Computed properties of Au2In3Al (Cmmm)

This crystal was derived from Pt2In3Al (Cmmm; itself made from PtIn2 by substitution) by replacing Pt by Au.

The geometry is from PBEsol (VASP, 450 eV cutoff) under symmetry constraints. Values from the machine-learned potential PET-OMat-S follow a separate relaxation.

Computing times, on virtual CPUs of a shared server
Method | k-points | One run
PBEsol (VASP) | 4×4×7 | not given
r2SCAN (GPAW) | 4×4×7 | 12 min on 8 CPUs
PET-OMat-S | n/a | under 1 s on 1 CPU
One run is the wall time to compute the 12-atom cell from scratch, at fixed geometry with those k-points, plus any analysis of its bands, orbitals and charges, which differs between methods.

The density of states is a broadened average over interpolated bands, and can be 20% or more from the value at the Fermi level itself. The orbitals' densities at the program's own Fermi level add up to more than the PBEsol density of states. Two such values in three are over 10% too low, and some by half.

The crystal is orthorhombic, Cmmm (No. 65), with a = 9.152 Å, b = 12.813 Å, c = 4.477 Å. Its sites are Al 4i (0, 0.3773, 0); In 8q (0.247, 0.1265, 1/2), 4i (0, 0.1232, 0); Au 4g (0.271, 0, 0), 4j (0, 0.2598, 1/2).

Property | PBEsol | PET-OMat-S
Formation energy (eV/atom) | −0.266 | −0.261
Volume per atom (Å³) | 21.88 | 23.06
Bulk modulus (GPa) | n/a | 66
Density of states within 0.4 eV of E_F (states/eV per atom) | 0.30 | n/a

It has no band gap in PBEsol.

At 0 K, PET-OMat-S finds no imaginary vibration in a supercell of 24 atoms.